Relaxed structures: Y2ZnAl

In Y2ZnAl, one Zn atom in 8 was replaced by Mg, Ga or Ag. All runs used one cell of 32 atoms, in which the atoms and the lattice relaxed.

Y2ZnAl (Fm-3m), relaxed in r2SCAN+D3(BJ)-ATM:
{"group": "Fm-3m", "cell": {"a": 7.149}, "sites": [["Al", "4b", 0, 0, 0.5], ["Y", "8c", 0.25, 0.25, 0.25], ["Zn", "4a", 0, 0, 0]]}

Y2ZnAl (Fm-3m), relaxed in HSE12:
{"group": "Fm-3m", "cell": {"a": 7.188}, "sites": [["Al", "4b", 0, 0, 0.5], ["Y", "8c", 0.25, 0.25, 0.25], ["Zn", "4a", 0, 0, 0]]}

Y2ZnAl (Fm-3m), relaxed in HSE06:
{"group": "Fm-3m", "cell": {"a": 7.193}, "sites": [["Al", "4b", 0, 0, 0.5], ["Y", "8c", 0.25, 0.25, 0.25], ["Zn", "4a", 0, 0, 0]]}

Mg substituting for Zn in Y2ZnAl (Fm-3m), 1 in 8, relaxed in r2SCAN:
{"group": "Fm-3m", "cell": {"a": 14.406}, "sites": [["Al", "8c", 0.25, 0.25, 0.25], ["Al", "24e", 0, 0, 0.2449], ["Mg", "4a", 0, 0, 0], ["Y", "32f", 0.1237, 0.1237, 0.3763], ["Y", "32f", 0.1284, 0.1284, 0.1284], ["Zn", "4b", 0, 0, 0.5], ["Zn", "24d", 0, 0.25, 0.25]]}

Mg substituting for Zn in Y2ZnAl (Fm-3m), 1 in 8, relaxed in PBEsol:
{"group": "Fm-3m", "cell": {"a": 14.246}, "sites": [["Al", "8c", 0.25, 0.25, 0.25], ["Al", "24e", 0, 0, 0.2453], ["Mg", "4a", 0, 0, 0], ["Y", "32f", 0.1238, 0.1238, 0.3762], ["Y", "32f", 0.1284, 0.1284, 0.1284], ["Zn", "4b", 0, 0, 0.5], ["Zn", "24d", 0, 0.25, 0.25]]}

Mg substituting for Zn in Y2ZnAl (Fm-3m), 1 in 8, relaxed in r2SCAN+D3(BJ)-ATM:
{"group": "Fm-3m", "cell": {"a": 14.341}, "sites": [["Al", "8c", 0.25, 0.25, 0.25], ["Al", "24e", 0, 0, 0.245], ["Mg", "4a", 0, 0, 0], ["Y", "32f", 0.1237, 0.1237, 0.3763], ["Y", "32f", 0.1284, 0.1284, 0.1284], ["Zn", "4b", 0, 0, 0.5], ["Zn", "24d", 0, 0.25, 0.25]]}

Mg substituting for Zn in Y2ZnAl (Fm-3m), 1 in 8, relaxed in HSE12:
{"group": "Fm-3m", "cell": {"a": 14.417}, "sites": [["Al", "8c", 0.25, 0.25, 0.25], ["Al", "24e", 0, 0, 0.2456], ["Mg", "4a", 0, 0, 0], ["Y", "32f", 0.124, 0.124, 0.376], ["Y", "32f", 0.128, 0.128, 0.128], ["Zn", "4b", 0, 0, 0.5], ["Zn", "24d", 0, 0.25, 0.25]]}

Mg substituting for Zn in Y2ZnAl (Fm-3m), 1 in 8, relaxed in HSE06:
{"group": "Fm-3m", "cell": {"a": 14.426}, "sites": [["Al", "8c", 0.25, 0.25, 0.25], ["Al", "24e", 0, 0, 0.2456], ["Mg", "4a", 0, 0, 0], ["Y", "32f", 0.1239, 0.1239, 0.3761], ["Y", "32f", 0.128, 0.128, 0.128], ["Zn", "4b", 0, 0, 0.5], ["Zn", "24d", 0, 0.25, 0.25]]}

Ga substituting for Zn in Y2ZnAl (Fm-3m), 1 in 8, relaxed in r2SCAN:
{"group": "Fm-3m", "cell": {"a": 14.363}, "sites": [["Al", "8c", 0.25, 0.25, 0.25], ["Al", "24e", 0, 0, 0.2518], ["Ga", "4a", 0, 0, 0], ["Y", "32f", 0.1251, 0.1251, 0.1251], ["Y", "32f", 0.1251, 0.1251, 0.3749], ["Zn", "4b", 0, 0, 0.5], ["Zn", "24d", 0, 0.25, 0.25]]}

Ga substituting for Zn in Y2ZnAl (Fm-3m), 1 in 8, relaxed in PBEsol:
{"group": "Fm-3m", "cell": {"a": 14.203}, "sites": [["Al", "8c", 0.25, 0.25, 0.25], ["Al", "24e", 0, 0, 0.2515], ["Ga", "4a", 0, 0, 0], ["Y", "32f", 0.125, 0.125, 0.375], ["Y", "32f", 0.1252, 0.1252, 0.1252], ["Zn", "4b", 0, 0, 0.5], ["Zn", "24d", 0, 0.25, 0.25]]}

Ga substituting for Zn in Y2ZnAl (Fm-3m), 1 in 8, relaxed in r2SCAN+D3(BJ)-ATM:
{"group": "Fm-3m", "cell": {"a": 14.299}, "sites": [["Al", "8c", 0.25, 0.25, 0.25], ["Al", "24e", 0, 0, 0.2517], ["Ga", "4a", 0, 0, 0], ["Y", "32f", 0.1251, 0.1251, 0.3749], ["Y", "32f", 0.1251, 0.1251, 0.1251], ["Zn", "4b", 0, 0, 0.5], ["Zn", "24d", 0, 0.25, 0.25]]}

Ga substituting for Zn in Y2ZnAl (Fm-3m), 1 in 8, relaxed in HSE12:
{"group": "Fm-3m", "cell": {"a": 14.37}, "sites": [["Al", "8c", 0.25, 0.25, 0.25], ["Al", "24e", 0, 0, 0.2522], ["Ga", "4a", 0, 0, 0], ["Y", "32f", 0.1249, 0.1249, 0.1249], ["Y", "32f", 0.125, 0.125, 0.375], ["Zn", "4b", 0, 0, 0.5], ["Zn", "24d", 0, 0.25, 0.25]]}

Ga substituting for Zn in Y2ZnAl (Fm-3m), 1 in 8, relaxed in HSE06:
{"group": "Fm-3m", "cell": {"a": 14.384}, "sites": [["Al", "8c", 0.25, 0.25, 0.25], ["Al", "24e", 0, 0, 0.2521], ["Ga", "4a", 0, 0, 0], ["Y", "32f", 0.1249, 0.1249, 0.1249], ["Y", "32f", 0.1251, 0.1251, 0.3749], ["Zn", "4b", 0, 0, 0.5], ["Zn", "24d", 0, 0.25, 0.25]]}

Ag substituting for Zn in Y2ZnAl (Fm-3m), 1 in 8, relaxed in r2SCAN:
{"group": "Fm-3m", "cell": {"a": 14.385}, "sites": [["Ag", "4a", 0, 0, 0], ["Al", "8c", 0.25, 0.25, 0.25], ["Al", "24e", 0, 0, 0.2496], ["Y", "32f", 0.125, 0.125, 0.375], ["Y", "32f", 0.126, 0.126, 0.126], ["Zn", "4b", 0, 0, 0.5], ["Zn", "24d", 0, 0.25, 0.25]]}

Ag substituting for Zn in Y2ZnAl (Fm-3m), 1 in 8, relaxed in PBEsol:
{"group": "Fm-3m", "cell": {"a": 14.223}, "sites": [["Ag", "4a", 0, 0, 0], ["Al", "8c", 0.25, 0.25, 0.25], ["Al", "24e", 0, 0, 0.2498], ["Y", "32f", 0.125, 0.125, 0.375], ["Y", "32f", 0.1263, 0.1263, 0.1263], ["Zn", "4b", 0, 0, 0.5], ["Zn", "24d", 0, 0.25, 0.25]]}

Ag substituting for Zn in Y2ZnAl (Fm-3m), 1 in 8, relaxed in r2SCAN+D3(BJ)-ATM:
{"group": "Fm-3m", "cell": {"a": 14.321}, "sites": [["Ag", "4a", 0, 0, 0], ["Al", "8c", 0.25, 0.25, 0.25], ["Al", "24e", 0, 0, 0.2496], ["Y", "32f", 0.1249, 0.1249, 0.3751], ["Y", "32f", 0.1261, 0.1261, 0.1261], ["Zn", "4b", 0, 0, 0.5], ["Zn", "24d", 0, 0.25, 0.25]]}

Ag substituting for Zn in Y2ZnAl (Fm-3m), 1 in 8, relaxed in HSE12:
{"group": "Fm-3m", "cell": {"a": 14.403}, "sites": [["Ag", "4a", 0, 0, 0], ["Al", "8c", 0.25, 0.25, 0.25], ["Al", "24e", 0, 0, 0.2497], ["Y", "32f", 0.1251, 0.1251, 0.3749], ["Y", "32f", 0.126, 0.126, 0.126], ["Zn", "4b", 0, 0, 0.5], ["Zn", "24d", 0, 0.25, 0.25]]}

Ag substituting for Zn in Y2ZnAl (Fm-3m), 1 in 8, relaxed in HSE06:
{"group": "Fm-3m", "cell": {"a": 14.412}, "sites": [["Ag", "4a", 0, 0, 0], ["Al", "8c", 0.25, 0.25, 0.25], ["Al", "24e", 0, 0, 0.2497], ["Y", "32f", 0.1251, 0.1251, 0.3749], ["Y", "32f", 0.126, 0.126, 0.126], ["Zn", "4b", 0, 0, 0.5], ["Zn", "24d", 0, 0.25, 0.25]]}
